Relaxed structures: TiSiC2

In TiSiC2, one C atom in 16 was replaced by B, N or As. All runs used one cell of 32 atoms, in which the atoms and the lattice relaxed.

TiSiC2 (P-4m2), relaxed in N12 (VASP):
{"group": "P-4m2", "cell": {"a": 3.153, "c": 4.564}, "sites": [["C", "2g", 0, 0.5, 0.7715], ["Si", "1b", 0.5, 0.5, 0], ["Ti", "1d", 0, 0, 0.5]]}

B substituting for C in TiSiC2 (P-4m2), 1 in 16, spin-polarized, relaxed in r2SCAN (our DFT code):
{"group": "Fmm2", "cell": {"a": 12.721, "b": 12.871, "c": 9.282}, "sites": [["B", "4a", 0, 0, 0.476], ["C", "4a", 0, 0, 0.9929], ["C", "8b", 0.25, 0.25, 0.4897], ["C", "8c", 0, 0.2463, 0.988], ["C", "8d", 0.2476, 0, 0.4906], ["C", "16e", 0.125, 0.1245, 0.7638], ["C", "16e", 0.1275, 0.1279, 0.2569], ["Si", "8c", 0, 0.1226, 0.8777], ["Si", "8c", 0, 0.1349, 0.3671], ["Si", "16e", 0.2497, 0.1251, 0.3764], ["Ti", "8d", 0.1243, 0, 0.6329], ["Ti", "8d", 0.1264, 0, 0.1264], ["Ti", "16e", 0.125, 0.2477, 0.6245]]}

B substituting for C in TiSiC2 (P-4m2), 1 in 16, spin-polarized, relaxed in PBEsol (our DFT code):
{"group": "Fmm2", "cell": {"a": 12.665, "b": 12.821, "c": 9.26}, "sites": [["B", "4a", 0, 0, 0.4747], ["C", "4a", 0, 0, 0.9943], ["C", "8b", 0.25, 0.25, 0.4902], ["C", "8c", 0, 0.2461, 0.9886], ["C", "8d", 0.2475, 0, 0.4912], ["C", "16e", 0.125, 0.1243, 0.7635], ["C", "16e", 0.1277, 0.1282, 0.2561], ["Si", "8c", 0, 0.1222, 0.8781], ["Si", "8c", 0, 0.1357, 0.3665], ["Si", "16e", 0.2496, 0.125, 0.3767], ["Ti", "8d", 0.1239, 0, 0.6325], ["Ti", "8d", 0.1267, 0, 0.1268], ["Ti", "16e", 0.1249, 0.2474, 0.6245]]}

B substituting for C in TiSiC2 (P-4m2), 1 in 16, spin-polarized, relaxed in N12 (VASP):
{"group": "Fmm2", "cell": {"a": 12.564, "b": 12.725, "c": 9.175}, "sites": [["B", "4a", 0, 0, 0.473], ["C", "4a", 0, 0, 0.9936], ["C", "8b", 0.25, 0.25, 0.4896], ["C", "8c", 0, 0.2459, 0.9879], ["C", "8d", 0.2474, 0, 0.4905], ["C", "16e", 0.1251, 0.1243, 0.7643], ["C", "16e", 0.1277, 0.1282, 0.2568], ["Si", "8c", 0, 0.1221, 0.8778], ["Si", "8c", 0, 0.1363, 0.3662], ["Si", "16e", 0.2495, 0.1249, 0.3768], ["Ti", "8d", 0.1238, 0, 0.6329], ["Ti", "8d", 0.1268, 0, 0.1268], ["Ti", "16e", 0.1248, 0.2473, 0.6246]]}

N substituting for C in TiSiC2 (P-4m2), 1 in 16, spin-polarized, relaxed in r2SCAN (our DFT code):
{"group": "Fmm2", "cell": {"a": 12.663, "b": 12.725, "c": 9.269}, "sites": [["C", "4a", 0, 0, 0.7593], ["C", "8b", 0.25, 0.25, 0.2604], ["C", "8c", 0, 0.2482, 0.2592], ["C", "8d", 0.2471, 0, 0.2597], ["C", "16e", 0.1233, 0.1252, 0.9897], ["C", "16e", 0.1242, 0.1244, 0.4877], ["N", "4a", 0, 0, 0.2675], ["Si", "8d", 0.1246, 0, 0.3782], ["Si", "8d", 0.1254, 0, 0.8741], ["Si", "16e", 0.125, 0.2497, 0.3744], ["Ti", "8c", 0, 0.1227, 0.1276], ["Ti", "8c", 0, 0.1256, 0.6249], ["Ti", "16e", 0.2499, 0.1253, 0.1244]]}

N substituting for C in TiSiC2 (P-4m2), 1 in 16, spin-polarized, relaxed in PBEsol (our DFT code):
{"group": "Fmm2", "cell": {"a": 12.611, "b": 12.676, "c": 9.253}, "sites": [["C", "4a", 0, 0, 0.7588], ["C", "8b", 0.25, 0.25, 0.2598], ["C", "8c", 0, 0.2481, 0.2587], ["C", "8d", 0.2471, 0, 0.2592], ["C", "16e", 0.1232, 0.1251, 0.9901], ["C", "16e", 0.1243, 0.1245, 0.4882], ["N", "4a", 0, 0, 0.267], ["Si", "8d", 0.1246, 0, 0.3783], ["Si", "8d", 0.1255, 0, 0.874], ["Si", "16e", 0.125, 0.2499, 0.3744], ["Ti", "8c", 0, 0.1224, 0.1279], ["Ti", "8c", 0, 0.1257, 0.6249], ["Ti", "16e", 0.2499, 0.1253, 0.1244]]}

N substituting for C in TiSiC2 (P-4m2), 1 in 16, spin-polarized, relaxed in N12 (VASP):
{"group": "Fmm2", "cell": {"a": 12.505, "b": 12.578, "c": 9.173}, "sites": [["C", "4a", 0, 0, 0.7594], ["C", "8b", 0.25, 0.25, 0.2604], ["C", "8c", 0, 0.2481, 0.2593], ["C", "8d", 0.2468, 0, 0.2599], ["C", "16e", 0.1232, 0.1251, 0.9892], ["C", "16e", 0.1243, 0.1245, 0.4877], ["N", "4a", 0, 0, 0.2686], ["Si", "8d", 0.1241, 0, 0.3784], ["Si", "8d", 0.1257, 0, 0.8739], ["Si", "16e", 0.125, 0.2498, 0.3745], ["Ti", "8c", 0, 0.1224, 0.1277], ["Ti", "8c", 0, 0.1257, 0.6251], ["Ti", "16e", 0.2498, 0.1253, 0.1244]]}

As substituting for C in TiSiC2 (P-4m2), 1 in 16, relaxed in r2SCAN (our DFT code):
{"group": "Fmm2", "cell": {"a": 12.83, "b": 12.956, "c": 9.403}, "sites": [["As", "4a", 0, 0, 0.4956], ["C", "4a", 0, 0, 0.9874], ["C", "8b", 0.25, 0.25, 0.4897], ["C", "8c", 0, 0.2451, 0.9869], ["C", "8d", 0.2475, 0, 0.9882], ["C", "16e", 0.1254, 0.1284, 0.766], ["C", "16e", 0.1282, 0.128, 0.2541], ["Si", "8c", 0, 0.1233, 0.8757], ["Si", "8c", 0, 0.147, 0.3534], ["Si", "16e", 0.2495, 0.1267, 0.3776], ["Ti", "8d", 0.1218, 0, 0.1223], ["Ti", "8d", 0.1475, 0, 0.6518], ["Ti", "16e", 0.125, 0.2471, 0.6225]]}

As substituting for C in TiSiC2 (P-4m2), 1 in 16, relaxed in PBEsol (our DFT code):
{"group": "Fmm2", "cell": {"a": 12.767, "b": 12.895, "c": 9.391}, "sites": [["As", "4a", 0, 0, 0.4974], ["C", "4a", 0, 0, 0.9879], ["C", "8b", 0.25, 0.25, 0.4902], ["C", "8c", 0, 0.2451, 0.9878], ["C", "8d", 0.2473, 0, 0.9883], ["C", "16e", 0.1252, 0.1288, 0.7656], ["C", "16e", 0.1286, 0.1277, 0.2535], ["Si", "8c", 0, 0.1232, 0.8757], ["Si", "8c", 0, 0.1477, 0.3524], ["Si", "16e", 0.2494, 0.1266, 0.3778], ["Ti", "8d", 0.1216, 0, 0.1222], ["Ti", "8d", 0.1489, 0, 0.6524], ["Ti", "16e", 0.125, 0.247, 0.6224]]}

As substituting for C in TiSiC2 (P-4m2), 1 in 16, relaxed in N12 (VASP):
{"group": "Fmm2", "cell": {"a": 12.667, "b": 12.796, "c": 9.292}, "sites": [["As", "4a", 0, 0, 0.496], ["C", "4a", 0, 0, 0.9869], ["C", "8b", 0.25, 0.25, 0.4894], ["C", "8c", 0, 0.2453, 0.9874], ["C", "8d", 0.2479, 0, 0.9871], ["C", "16e", 0.1251, 0.1291, 0.7667], ["C", "16e", 0.1288, 0.1276, 0.254], ["Si", "8c", 0, 0.1237, 0.8756], ["Si", "8c", 0, 0.1485, 0.3513], ["Si", "16e", 0.2493, 0.1265, 0.3777], ["Ti", "8d", 0.1218, 0, 0.122], ["Ti", "8d", 0.149, 0, 0.6536], ["Ti", "16e", 0.1248, 0.2469, 0.6227]]}
